Relaxed structures: CdIn2O4

One point defect at a time was put into CdIn2O4: Cd-on-In antisite; Cd interstitial. The perfect cell has 28 atoms. Its lattice was held, and the atoms relaxed.

A neutral Cd-on-In antisite in CdIn2O4 (Fd-3m), 28-atom cell, spin-polarized, relaxed in PBEsol (VASP):
{"group": "P2/m", "cell": {"a": 6.512, "b": 6.512, "c": 9.209, "beta": 90.0}, "sites": [["Cd", "1d", 0.5, 0, 0], ["Cd", "2m", 0.2494, 0, 0.6245], ["Cd", "2n", 0.2505, 0.5, 0.8738], ["In", "1a", 0, 0, 0], ["In", "1f", 0, 0.5, 0.5], ["In", "1h", 0.5, 0.5, 0.5], ["In", "4o", 0.249, 0.2501, 0.2503], ["O", "2m", 0.0249, 0, 0.2379], ["O", "2m", 0.4706, 0, 0.2439], ["O", "2n", 0.0251, 0.5, 0.2642], ["O", "2n", 0.4738, 0.5, 0.2632], ["O", "4o", 0.2416, 0.2295, 0.0145], ["O", "4o", 0.2498, 0.2763, 0.4874]]}

A neutral Cd interstitial in CdIn2O4 (Fd-3m), 28-atom cell, relaxed in PBEsol (VASP):
29
Lattice="0 4.6047 -4.6047 0 4.6047 4.6047 9.2093 0 0" pbc="T T T"
O 1.005 3.561 -3.451
O 8.103 5.572 -3.49
Cd 5.465 5.649 -3.434
In 1.158 5.726 -3.389
O 5.86 3.374 -3.265
In 8.08 3.4 -3.293
O 3.292 5.936 -3.235
Cd 2.296 2.303 -2.191
O 1.198 5.942 -1.227
O 3.292 7.951 -1.221
O 5.844 1.237 -1.128
In 8.062 1.169 -1.061
O 7.843 3.333 -1.111
In 5.668 3.479 -1.06
O 5.542 5.729 -1.015
In 3.326 5.764 -1.049
In 1.158 8.104 -1.011
O 0.998 1.052 -0.942
O 3.517 3.6 -0.93
Cd 5.465 8.149 -0.934
O 8.104 8.203 -0.86
Cd 9.179 4.73 -0.022
O 3.516 5.646 1.116
In 3.243 3.501 1.214
O 5.565 3.532 1.182
In 5.669 5.774 1.234
O 1.049 3.337 1.378
O 7.845 5.823 1.379
Cd 7.72 2.991 1.722
